Hexagonal K2ScInO4 from first principles

This crystal was derived from KInO2 (P63/mmc) by making a 2 + 2 superlattice of In and Sc (0001) planes (on the ordered crystal's own axes).

HSE06: hybrid DFT (VASP), gave the structure
r2SCAN: meta-GGA DFT (VASP), relaxed for itself
SevenNet-0: machine-learned potential, relaxed for itself

Computing times, on virtual CPUs of a shared AMD EPYC server
Method | k-points | One run
HSE06 (VASP) | 4×4×1 | 11 min on 16 CPUs
r2SCAN (VASP) | 10×10×1 | 7.6 min on 2 CPUs
DD-RSH-CAM (VASP) | 5×5×1 | 15 min on 16 CPUs
HSE06+BSE (VASP) | 9×9×1 | 18 min on 16 CPUs
SevenNet-0 | n/a | under 1 s on 1 CPU
One run is the wall time to compute the 16-atom cell from scratch, at fixed geometry with those k-points, plus any analysis of its bands, orbitals and charges, which differs between methods. One run of DD-RSH-CAM (VASP) leaves out the run for its permittivity. Semilocal runs correct the energies, forces and stresses of HSE06 (VASP) for a coarse k-mesh, and a single run's time leaves them out. The time of a method with +BSE in its name includes its semilocal bands and screening, but not the run whose gap it borrows.

Optical values are for the mean permittivity over polarisations, from direct transitions, broadened by 0.1 eV or more, and lack excitons, local fields and phonons. They have a k-mesh of their own (16×16×2), which can leave them a few per cent off. For HSE06 they come from its own bands, often on a coarser mesh. The onset of absorption is not the band gap. In tests on known crystals, it was typically 23% too low in PBEsol and 8% too low in r2SCAN, but 9% too high with the hybrid HSE06. In tests on transparent crystals, the index at 589 nm was typically 11% too high in PBEsol and 6% too high in r2SCAN, and 3 or 4% off with the hybrid HSE06. The HSE06 k-mesh is coarse, which can put its gap about 0.1 eV off.

The crystal is hexagonal (P-6m2). Its primitive cell in POSCAR format:
K2ScInO4
1.0
3.2634 0 0
-1.6317 2.8262 0
0 0 24.5404
O K Sc In
8 4 2 2
Direct
0.3333 0.6667 0.2929
0.3333 0.6667 0.7975
0.6667 0.3333 0.2055
0.6667 0.3333 0.704
0.6667 0.3333 0.0445
0.6667 0.3333 0.546
0.3333 0.6667 0.4525
0.3333 0.6667 0.9571
0.3333 0.6667 0.125
0.3333 0.6667 0.625
0.6667 0.3333 0.3734
0.6667 0.3333 0.8766
0 0 0.0008
0 0 0.2492
0 0 0.4992
0 0 0.7508

Property | Method and value
Band gap (eV) | HSE06 gives 4.02, r2SCAN gives 3.07
Formation energy (eV/atom) | HSE06 gives −2.264, r2SCAN gives −2.445, SevenNet-0 gives −2.198
Volume per atom (Å³) | HSE06 gives 14.15, r2SCAN gives 14.14, SevenNet-0 gives 14.57
Onset of strong absorption (10 per μm), in eV | HSE06 gives 6.01, r2SCAN gives 4.80
Reflectance at 589 nm (%) | HSE06 gives 8.6, r2SCAN gives 10.5
Refractive index at 589 nm | HSE06 gives 1.83, r2SCAN gives 1.96

In HSE06 the gap is direct in this ordered cell. The hybrid DD-RSH-CAM in the program VASP disagrees on the band gap, giving 5.32 eV. Excitons were added by the Bethe-Salpeter equation (HSE06+BSE, in VASP), on r2SCAN bands moved rigidly to the gap of HSE06. The equation's k-mesh and limited bands can put its refractive index 5% off, or 10% near the absorption edge. HSE06's gap is often 1 to 3 eV too narrow in a wide-gap crystal, and about 1 eV in a thin film, which puts the excitons too low by as much, and an index up to 15% too high. In HSE06+BSE, the mean refractive index at 589 nm is 1.97.

At 0 K, SevenNet-0 finds no imaginary vibration in a supercell of 64 atoms.